Relaxed structures: LuGa2AlO6

In LuGa2AlO6, every O atom was replaced by S or Se. Each began in the structure of LuGa2AlO6, and the atoms and the lattice relaxed within its symmetry.

LuGa2AlO6 (R3), relaxed in r2SCAN (VASP):
{"group": "R3", "cell": {"a": 5.106, "c": 13.729}, "sites": [["Al", "3a", 0, 0, 0.3473], ["Ga", "3a", 0, 0, 0.1399], ["Ga", "3a", 0, 0, 0.6498], ["Lu", "3a", 0, 0, 0.865], ["O", "9b", 0.0147, 0.6718, 0.4121], ["O", "9b", 0.0317, 0.4045, 0.9206]]}

LuGa2AlO6 (R3), relaxed in optB88-vdW (SIESTA):
{"group": "R3", "cell": {"a": 5.182, "c": 13.878}, "sites": [["Al", "3a", 0, 0, 0.6519], ["Ga", "3a", 0, 0, 0.3531], ["Ga", "3a", 0, 0, 0.8633], ["Lu", "3a", 0, 0, 0.1358], ["O", "9b", 0.0082, 0.6847, 0.2533], ["O", "9b", 0.0667, 0.3672, 0.412]]}

LuGa2AlS6 (R3), relaxed in r2SCAN (VASP):
{"group": "R3", "cell": {"a": 6.285, "c": 17.127}, "sites": [["Al", "3a", 0, 0, 0.6549], ["Ga", "3a", 0, 0, 0.3534], ["Ga", "3a", 0, 0, 0.8637], ["Lu", "3a", 0, 0, 0.1466], ["S", "9b", 0.0054, 0.6835, 0.2503], ["S", "9b", 0.0516, 0.362, 0.4102]]}

LuGa2AlS6 (R3), relaxed in optB88-vdW (SIESTA):
{"group": "R3", "cell": {"a": 6.379, "c": 17.347}, "sites": [["Al", "3a", 0, 0, 0.3459], ["Ga", "3a", 0, 0, 0.1325], ["Ga", "3a", 0, 0, 0.6442], ["Lu", "3a", 0, 0, 0.8545], ["S", "9b", 0.0176, 0.3025, 0.2565], ["S", "9b", 0.0221, 0.6766, 0.4177]]}

LuGa2AlSe6 (R3), relaxed in r2SCAN (VASP):
{"group": "R3", "cell": {"a": 6.628, "c": 18.049}, "sites": [["Al", "3a", 0, 0, 0.6549], ["Ga", "3a", 0, 0, 0.3528], ["Ga", "3a", 0, 0, 0.8613], ["Lu", "3a", 0, 0, 0.1481], ["Se", "9b", 0.0055, 0.6853, 0.2501], ["Se", "9b", 0.0489, 0.3623, 0.4108]]}

LuGa2AlSe6 (R3), relaxed in PBEsol (VASP):
{"group": "R3", "cell": {"a": 6.602, "c": 17.859}, "sites": [["Al", "3a", 0, 0, 0.346], ["Ga", "3a", 0, 0, 0.1421], ["Ga", "3a", 0, 0, 0.649], ["Lu", "3a", 0, 0, 0.8524], ["Se", "9b", 0.0203, 0.6711, 0.4157], ["Se", "9b", 0.0206, 0.3032, 0.2544]]}

LuGa2AlSe6 (R3), relaxed in optB88-vdW (SIESTA):
{"group": "R3", "cell": {"a": 6.739, "c": 18.32}, "sites": [["Al", "3a", 0, 0, 0.3456], ["Ga", "3a", 0, 0, 0.1362], ["Ga", "3a", 0, 0, 0.6455], ["Lu", "3a", 0, 0, 0.8525], ["Se", "9b", 0.0138, 0.3028, 0.2557], ["Se", "9b", 0.0231, 0.6765, 0.4177]]}
